Relaxed structures: Pb2AuI7

Films of Pb2AuI7 with (100) faces were cut to different thicknesses. Each has the bulk's composition, and bare surfaces. The in-plane lattice was held at the bulk's, and all atoms relaxed.

Pb2AuI7 (P-1), relaxed in HSE06:
{"group": "P-1", "cell": {"a": 4.733, "b": 7.812, "c": 12.503, "alpha": 74.92, "beta": 79.11, "gamma": 73.04}, "sites": [["Au", "1a", 0, 0, 0], ["I", "1b", 0, 0, 0.5], ["I", "2i", 0.037, 0.9014, 0.8103], ["I", "2i", 0.2154, 0.2816, 0.8925], ["I", "2i", 0.3217, 0.4822, 0.3638], ["Pb", "2i", 0.2957, 0.2326, 0.6305]]}

The (100) surface of Pb2AuI7 (P-1), 4.3 Å film, relaxed in r2SCAN:
10
Lattice="12.4584 0.0384 0 -1.9713 7.4233 0 0 0 15.9697" pbc="T T F"
I 6.787 2.787 6.026
Pb 4.515 0.788 7.327
I 1.183 1.214 7.339
I 8.474 6.818 7.529
Au -1.445 6.154 7.985
I 4.784 6.173 7.985
I 1.095 5.529 8.441
I 10.357 3.71 8.631
Pb 7.025 4.136 8.642
I 4.753 2.136 9.943

The (100) surface of Pb2AuI7 (P-1), 4.3 Å film, relaxed in PBEsol:
10
Lattice="12.1547 0.0077 0 -1.9409 7.217 0 0 0 15.9697" pbc="T T F"
I 6.636 2.722 6.021
Pb 4.382 0.794 7.293
I 1.144 1.261 7.452
I 8.201 6.666 7.632
Au -1.424 5.983 7.985
I 4.653 5.987 7.985
I 1.105 5.307 8.337
I 10.103 3.495 8.518
Pb 6.864 3.962 8.676
I 4.611 2.034 9.949

The (100) surface of Pb2AuI7 (P-1), 4.3 Å film, relaxed in HSE06:
10
Lattice="12.4836 -0.0384 0 -2.0215 7.5598 0 0 0 15.9697" pbc="T T F"
I 6.687 2.811 5.999
I 1.205 1.157 7.291
Pb 4.552 0.741 7.379
I 8.49 6.823 7.427
I 4.756 6.247 7.985
Au -1.486 6.266 7.985
I 1.022 5.671 8.543
Pb 6.98 4.193 8.59
I 10.328 3.777 8.678
I 4.846 2.123 9.971

The (100) surface of Pb2AuI7 (P-1), 8.6 Å film, relaxed in r2SCAN:
20
Lattice="12.4584 0.0384 0 -1.9713 7.4233 0 0 0 20.2856" pbc="T T F"
I 6.857 2.775 6.268
I 1.025 0.974 6.55
Pb 4.476 0.731 6.897
Au -1.56 6.085 7.695
I 8.334 6.807 7.667
I 0.994 5.373 7.791
I 4.575 6.194 8.108
I 10.296 3.791 8.792
Pb 7.057 4.109 8.993
I 4.051 2.194 9.468
I 8.016 1.46 10.818
Pb 3.038 6.969 11.293
I -0.201 7.286 11.494
I 5.52 4.884 12.178
I 9.101 5.705 12.494
I 1.761 4.271 12.619
Au -0.803 4.954 12.59
Pb 7.59 2.923 13.389
I 11.041 2.68 13.736
I 5.21 0.88 14.017

The (100) surface of Pb2AuI7 (P-1), 8.6 Å film, relaxed in PBEsol:
20
Lattice="12.1547 0.0077 0 -1.9409 7.217 0 0 0 20.2856" pbc="T T F"
I 6.706 2.767 6.354
I 1.019 1.019 6.651
Pb 4.35 0.764 6.925
Au -1.498 5.936 7.8
I 8.113 6.631 7.762
I 1.043 5.22 7.903
I 4.516 6.037 8.101
I 10.063 3.62 8.87
Pb 6.868 3.987 9.129
I 3.929 2.2 9.501
I 7.834 1.322 10.785
Pb 2.955 6.751 11.157
I -0.241 7.119 11.416
I 5.306 4.702 12.185
I 8.779 5.519 12.382
I 1.709 4.108 12.524
Au -0.834 4.795 12.486
Pb 7.414 2.758 13.361
I 10.745 2.503 13.634
I 5.058 0.755 13.931

The (100) surface of Pb2AuI7 (P-1), 8.6 Å film, relaxed in HSE06:
20
Lattice="12.4836 -0.0384 0 -2.0215 7.5598 0 0 0 20.2856" pbc="T T F"
I 6.563 2.72 6.091
I 0.924 0.823 6.338
Pb 4.334 0.598 6.914
I 8.158 6.717 7.37
Au 10.711 6.056 7.469
I 0.752 5.369 7.662
I 4.38 6.241 8.214
I 10.073 3.787 8.629
Pb 6.835 4.074 8.801
I 4.022 2.101 9.483
I 8.047 1.54 10.802
Pb 3.212 7.126 11.485
I -0.026 7.413 11.657
I 5.667 4.959 12.072
I 9.295 5.831 12.624
Au -0.664 5.145 12.817
I 1.889 4.483 12.916
Pb 7.734 3.043 13.371
I 11.144 2.817 13.947
I 5.505 0.921 14.195

The (100) surface of Pb2AuI7 (P-1), 12.9 Å film, relaxed in r2SCAN:
30
Lattice="12.4584 0.0384 0 -1.9713 7.4233 0 0 0 24.6015" pbc="T T F"
I 6.839 2.751 6.281
I 0.968 0.891 6.464
Pb 4.449 0.699 6.797
I 0.961 5.279 7.589
Au 10.861 6.032 7.598
I 8.306 6.74 7.661
I 4.536 6.159 8.022
I 10.271 3.675 8.663
Pb 7.074 4.027 9.036
I 3.978 2.188 9.347
I 7.847 1.388 10.834
Pb 3.007 6.939 11.034
I -0.346 7.211 11.17
I 1.649 4.201 12.31
Au -0.919 4.885 12.301
I 5.311 4.904 12.301
I 8.972 5.608 12.292
I 10.967 2.597 13.432
Pb 7.614 2.87 13.567
I 4.746 0.997 13.768
I 8.614 0.197 15.255
Pb 3.547 5.781 15.566
I 0.35 6.134 15.939
I 6.085 3.649 16.58
I 2.315 3.069 16.941
Au -0.24 3.776 17.003
I 9.66 4.529 17.012
Pb 8.143 1.687 17.804
I 11.624 1.494 18.138
I 3.782 7.057 18.321

The (100) surface of Pb2AuI7 (P-1), 12.9 Å film, relaxed in PBEsol:
30
Lattice="12.1547 0.0077 0 -1.9409 7.217 0 0 0 24.6015" pbc="T T F"
I 6.764 2.787 6.445
I 1.05 0.957 6.613
Pb 4.414 0.769 6.888
I 1.103 5.179 7.821
Au -1.449 5.887 7.794
I 8.17 6.606 7.829
I 4.581 6.051 8.071
I 10.114 3.544 8.821
Pb 6.956 3.963 9.253
I 3.912 2.226 9.441
I 7.702 1.302 10.91
Pb 2.922 6.753 10.953
I -0.357 7.066 11.176
I 1.646 4.07 12.345
Au -0.908 4.748 12.301
I 5.17 4.752 12.301
I 8.694 5.435 12.257
I 10.696 2.438 13.425
Pb 7.417 2.751 13.648
I 4.578 0.986 13.691
I 8.368 0.061 15.16
Pb 3.383 5.542 15.348
I 0.225 5.961 15.78
I 5.759 3.454 16.53
I 2.169 2.899 16.773
Au -0.367 3.61 16.807
I 9.236 4.326 16.78
Pb 7.866 1.518 17.714
I 11.23 1.331 17.988
I 3.575 6.717 18.157

The (100) surface of Pb2AuI7 (P-1), 12.9 Å film, relaxed in HSE06:
30
Lattice="12.4836 -0.0384 0 -2.0215 7.5598 0 0 0 24.6015" pbc="T T F"
I 6.552 2.629 6.097
I 0.811 0.702 6.226
Pb 4.26 0.516 6.772
Au 10.632 5.911 7.319
I 8.09 6.603 7.337
I 0.68 5.217 7.362
I 4.286 6.152 8.065
I 10.017 3.602 8.424
Pb 6.831 3.932 8.816
I 3.874 2.064 9.301
I 7.763 1.416 10.736
Pb 3.003 7.006 11.116
I -0.338 7.252 11.143
I 8.983 5.611 12.241
Au -0.951 4.973 12.301
I 5.291 4.953 12.301
I 1.599 4.296 12.36
I 10.92 2.655 13.459
Pb 7.579 2.9 13.485
I 4.84 0.931 13.865
I 8.73 0.283 15.301
Pb 3.751 5.975 15.786
I 0.565 6.305 16.177
I 6.296 3.755 16.536
I 9.902 4.689 17.24
I 2.492 3.304 17.265
Au -0.05 3.995 17.282
Pb 8.344 1.831 17.829
I 11.792 1.645 18.375
I 4.03 7.278 18.505

The (100) surface of Pb2AuI7 (P-1), 17.3 Å film, relaxed in r2SCAN:
40
Lattice="12.4584 0.0384 0 -1.9713 7.4233 0 0 0 28.9175" pbc="T T F"
I 6.81 2.71 6.239
I 0.937 0.822 6.381
Pb 4.423 0.648 6.728
I 0.934 5.218 7.51
Au 10.833 5.97 7.529
I 8.281 6.684 7.608
I 4.515 6.127 7.976
I 10.241 3.609 8.591
Pb 7.055 3.981 8.999
I 3.926 2.139 9.267
I 7.771 1.352 10.827
Pb 2.954 6.888 10.948
I -0.427 7.138 11.078
I 1.573 4.111 12.133
Au -0.997 4.795 12.176
I 8.896 5.526 12.219
I 5.221 4.873 12.269
I 10.907 2.48 13.272
Pb 7.602 2.78 13.601
I 4.661 0.99 13.668
I 8.458 0.127 15.249
Pb 3.546 5.76 15.317
I 0.24 6.06 15.646
I 5.926 3.667 16.648
I 2.252 3.014 16.699
Au -0.314 3.706 16.741
I 9.575 4.428 16.785
I 11.575 1.402 17.84
Pb 8.194 1.652 17.97
I 3.377 7.188 18.091
I 7.222 6.401 19.65
Pb 4.093 4.559 19.918
I 0.907 4.93 20.326
I 6.633 2.413 20.941
I 2.867 1.856 21.31
Au 0.314 2.57 21.389
I 10.214 3.321 21.408
Pb 8.695 0.468 22.189
I 12.182 0.294 22.537
I 4.337 5.83 22.678

The (100) surface of Pb2AuI7 (P-1), 17.3 Å film, relaxed in PBEsol:
40
Lattice="12.1547 0.0077 0 -1.9409 7.217 0 0 0 28.9175" pbc="T T F"
I 6.74 2.799 6.442
I 1.03 0.963 6.619
Pb 4.398 0.771 6.875
I 1.085 5.167 7.776
Au -1.465 5.886 7.785
I 8.156 6.611 7.851
I 4.57 6.061 8.071
I 10.098 3.531 8.79
Pb 6.948 3.955 9.263
I 3.895 2.219 9.432
I 7.674 1.308 10.945
Pb 2.93 6.75 10.931
I -0.374 7.026 11.152
I 1.645 4.026 12.266
Au -0.915 4.698 12.26
I 5.171 4.758 12.298
I 8.687 5.391 12.259
I 10.702 2.356 13.336
I 4.543 1.018 13.663
Pb 7.469 2.707 13.734
Pb 3.387 5.564 15.183
I 8.254 0.036 15.255
I 0.154 5.914 15.581
I 5.685 3.512 16.619
I 2.169 2.879 16.658
Au -0.384 3.564 16.657
I 9.211 4.244 16.652
I 11.23 1.244 17.765
Pb 7.926 1.52 17.987
I 3.181 6.963 17.972
I 6.961 6.052 19.486
Pb 3.908 4.315 19.654
I 0.757 4.739 20.127
I 6.286 2.209 20.847
I 2.7 1.659 21.066
Au 0.166 2.377 21.133
I 9.771 3.103 21.141
Pb 8.399 0.282 22.042
I 11.767 0.09 22.298
I 4.116 5.471 22.475
